Crystal record: Hf4Ru5In (P4/mmm)

Hf4Ru5In was modelled from Hf4Ru5Zn (P4/mmm) by replacing Zn by In.

We optimised the atoms and lattice with plane-wave r2SCAN, keeping the symmetry. For comparison we relaxed it with the hybrid HSE06, PBEsol and the machine-learned potential MACE-MPA-0.

Computing times, on virtual CPUs of a shared AMD EPYC server
Method | k-points | One run
r2SCAN | 10×10×2 | 75 s on 1 CPU
PBEsol | 10×10×2 | 53 s on 1 CPU
r2SCAN+SOC | 10×10×2 | 62 s on 4 CPUs
HSE06 | 10×10×2 | 50 s on 8 CPUs
MACE-MPA-0 | n/a | under 1 s on 1 CPU
One run is the wall time to compute the 10-atom cell from scratch, at fixed geometry with those k-points, plus any analysis of its bands, orbitals and charges, which differs between methods.

HSE06 tends to make a metal's bands too wide and its moments too large, so a GGA is often nearer to measurement. The density of states is a broadened average over interpolated bands, and can be 20% or more from the value at the Fermi level itself.

The crystal is tetragonal (P4/mmm). Its primitive cell in POSCAR format:
Hf4Ru5In
1.0
3.2328 0 0
0 3.2328 0
0 0 16.0505
In Ru Hf
1 5 4
Direct
0 0 0.5
0.5 0.5 0
0.5 0.5 0.1991
0.5 0.5 0.8009
0.5 0.5 0.397
0.5 0.5 0.603
0 0 0.1014
0 0 0.8986
0 0 0.3042
0 0 0.6958

At 0 K, PBEsol finds no imaginary vibration at the zone centre.

Property | r2SCAN | HSE06 | PBEsol | MACE-MPA-0
Formation energy (eV/atom) | −0.742 | −0.885 | −0.639 | −0.678
Volume per atom (Å³) | 16.77 | 16.73 | 16.47 | 17.00
Bulk modulus (GPa) | 203 | 207 | 207 | 187
Density of states at E_F (states/eV per atom) | 0.21 | 0.18 | 0.23 | n/a
Shear modulus (GPa) | 104 | 113 | 102 | 94
Debye temperature from elasticity (K) | 364 | 379 | 359 | 347
Highest phonon at Γ (cm⁻¹) | n/a | 235 | 226 | 218

It has no band gap in r2SCAN. It has none in HSE06 either.